Relaxed structures: Cd2Sn2PSb3

One point defect at a time was put into Cd2Sn2PSb3: P vacancy; Cd vacancy; Sn vacancy. The perfect cell has 32 atoms. Its lattice was held, and the atoms relaxed.

A neutral P vacancy in Cd2Sn2PSb3 (C2), 32-atom cell, relaxed in PBEsol:
{"group": "C2", "cell": {"a": 12.643, "b": 12.776, "c": 13.955, "beta": 115.99}, "sites": [["Cd", "4c", 0.1333, 0.464, 0.5807], ["Cd", "4c", 0.1681, 0.0137, 0.6111], ["Cd", "4c", 0.1745, 0.7507, 0.1185], ["Cd", "4c", 0.1772, 0.2388, 0.1179], ["P", "2a", 0, 0.1278, 0], ["P", "2a", 0, 0.6363, 0], ["P", "2b", 0, 0.8852, 0.5], ["Sb", "4c", 0.1131, 0.1558, 0.7371], ["Sb", "4c", 0.1296, 0.6183, 0.7347], ["Sb", "4c", 0.1409, 0.8852, 0.2622], ["Sb", "4c", 0.141, 0.3935, 0.2429], ["Sb", "4c", 0.243, 0.8863, 0.9917], ["Sb", "4c", 0.2492, 0.6366, 0.5137], ["Sn", "4c", 0.0485, 0.0215, 0.8666], ["Sn", "4c", 0.0555, 0.7628, 0.3828], ["Sn", "4c", 0.0577, 0.5169, 0.8814], ["Sn", "4c", 0.074, 0.2983, 0.3921]]}

A neutral Cd vacancy in Cd2Sn2PSb3 (C2), 32-atom cell, relaxed in PBEsol:
31
Lattice="-2.7902 6.3881 5.6726 -2.7902 -6.3881 5.6726 13.9547 0 0.0482" pbc="T T T"
Cd 11.952 0.086 1.1
Sb 2.822 1.429 1.42
Sn 7.506 -0.271 2.171
P 5.456 -1.731 2.852
P -1.268 1.454 3.065
Sn 10.638 2.929 3.521
Sn 10.651 -3.367 3.584
Sn 3.419 -0.295 3.6
Sb 8.364 1.409 4.308
Sb 1.391 4.599 4.333
Sb 8.413 -4.923 4.413
Sb 0.89 -1.529 4.404
Cd 6.239 -3.193 4.797
Cd 6.247 3.193 4.77
Sb -2.321 -1.574 5.605
Sb 4.123 -4.887 5.667
Sb 4.173 1.475 5.711
Sb 11.126 4.643 5.761
Cd 2.058 -3.077 6.471
Cd 9.32 -0.052 6.527
Cd 1.98 3.042 6.622
Sb -0.176 1.162 6.78
Sb 7.112 -1.753 7.052
Sb 7.027 4.637 7.064
Sn -2.22 -3.403 7.827
Sn 4.877 -0.205 7.902
Sn -2.126 2.954 7.917
P 2.815 -1.664 8.5
P -4.156 1.484 8.483
Sn 0.772 -0.188 9.106
Cd -3.533 -0.017 10.472

A neutral Sn vacancy in Cd2Sn2PSb3 (C2), 32-atom cell, relaxed in PBEsol:
31
Lattice="-2.7902 6.3881 5.6726 -2.7902 -6.3881 5.6726 13.9547 0 0.0482" pbc="T T T"
Cd 12.095 0.057 1.004
Sb 2.853 1.51 1.394
Sb 9.788 -1.496 1.532
Sb 7.61 0.056 2.581
P 5.669 -1.644 2.796
P -1.386 1.657 2.859
Sn 3.637 -0.234 3.468
Sn 10.513 -3.317 3.58
Sn 10.262 2.56 3.749
Sb 8.346 -4.88 4.44
Sb 1.431 -1.722 4.37
Sb 1.358 4.716 4.366
Cd -0.631 0.121 4.724
Cd 6.274 -3.037 4.844
Cd 5.912 3.512 5.058
Sb 11.144 4.624 5.615
Sb -2.698 -1.6 5.672
Sb 4.25 1.406 5.712
Sb 4.32 -4.925 5.792
Cd 2.241 -3.202 6.615
Cd 2.193 3.184 6.555
Cd 9.217 -0.22 7.056
Sb 0.062 1.474 7.102
Sb 7.028 -1.882 7.282
Sn -2.132 3.085 7.84
Sn -2.152 -3.335 7.886
Sn 4.901 -0.196 7.97
P 2.843 -1.632 8.549
P -4.174 1.677 8.549
Sn 0.822 -0.187 9.25
Cd -3.582 0.081 10.484
